Crystal record: RbCuFeF6 (C2/c)

The starting structure is Materials Project mp-1219597.

VASP relaxed the atoms and the lattice in PBE+U, with PBE PAW potentials (F, Fe_pv, Cu, Rb_sv), a 520 eV cutoff, Gaussian smearing of 0.05 eV, U = 5.3 eV on Fe d and 4×4×4 k-points along the computed cell's own vectors. r2SCAN was run once at that geometry, with no U, from the same starting spins. The spins are collinear and spin–orbit coupling is left out, so no moment has an orbital part. An atom's moment is the part within a sphere round it, so the atoms' moments needn't add up to the cell's. In a test, such moments on V to Ni lay typically 0.2 to 0.4 μB from measured ordered moments. In a test, a search of spin orders like the one below ended with antiparallel spins for three in four known antiferromagnets, and with parallel ones for seven in eight ferromagnets.

Computing times, on virtual CPUs of a shared server
Method | k-points | Work | Runs | Total CPU time
PBE+U (VASP) | 4×4×4 | 1 cell of 18 atoms, relaxed | 16 | 11 h
r2SCAN (VASP) | 4×4×4 | 1 cell of 18 atoms, fixed geometry | 1 | 2.2 h
A total includes any relaxation, mostly from another method's geometry, and further runs for band edges, spin states, other properties or references, whose cells and meshes can differ.

The PBE+U formation energy is against the pure elements, each relaxed by the same method but with no U on Fe. It includes the fitted corrections of Wang et al. (2021) that the Materials Project uses: −0.462 eV for each F and −2.256 eV for each Fe. In a test on known compounds, such values lay typically 0.05 eV per atom from measured enthalpies, and over 0.18 in one case of ten. It doesn't show whether the crystal is stable against other compounds.

The crystal is monoclinic (C2/c). Its 18-atom cell in JSON:
{"lattice_angstrom": [[-3.4488, 3.6963, 5.4034], [3.4488, -3.6963, 5.4034], [3.6511, 3.8877, -5.4034]], "species": ["F", "F", "F", "F", "F", "F", "F", "F", "F", "F", "F", "F", "Fe", "Fe", "Cu", "Cu", "Rb", "Rb"], "fractional": [[0.3056, 0.0556, 0.25], [0.9312, 0.6812, 0.25], [0.3671, 0.6828, 0.2523], [0.9305, 0.1148, 0.2477], [0.3049, 0.0379, 0.6175], [0.9204, 0.6874, 0.8825], [0.6944, 0.9444, 0.75], [0.0688, 0.3188, 0.75], [0.6329, 0.3172, 0.7477], [0.0695, 0.8852, 0.7523], [0.6951, 0.9621, 0.3825], [0.0796, 0.3126, 0.1175], [0.0, 0.0, 0.0], [0.5, 0.0, 0.5], [0.0, 0.0, 0.5], [0.0, 0.5, 0.0], [0.3493, 0.5993, 0.75], [0.6507, 0.4007, 0.25]]}

Spin moments in μB, in the same order of atoms:
PBE+U: 0.00 0.00 −0.09 0.09 −0.02 0.02 0.00 0.00 −0.09 0.09 −0.02 0.02 4.39 −4.39 0.66 −0.66 0.00 0.00
r2SCAN: 0.00 0.00 −0.12 0.12 −0.04 0.04 0.00 0.00 −0.12 0.12 −0.04 0.04 4.24 −4.24 0.75 −0.75 0.00 0.00

Net spin moment of the 18-atom cell: PBE+U gives 0.00 μB, r2SCAN gives 0.00 μB
Formation energy: PBE+U gives −2.516 eV/atom
Volume: PBE+U gives 16.15 Å³ per atom

In PBE+U the state given has antiparallel spins that cancel, and a gap at the computed k-points. Its spins started with sizes of 5 μB on Fe and 1 μB on Cu. The crystal was first relaxed from a start with parallel spins, and two other patterns of signs were then tried at that geometry. The lower lay 33 meV per atom of Cu or Fe below the first state, so it was relaxed in its turn and is the one given. The first had parallel spins, with a net moment of 12.00 μB for this cell. An order that wasn't tried may lie lower. The relaxation kept the symmetry of the atoms and their starting spins. Any distortions of under 0.02 Å were then averaged out. The crystal started in the space group Imma and ended in C2/c. That change may belong to this one state at 0 K, and need not be seen in a sample.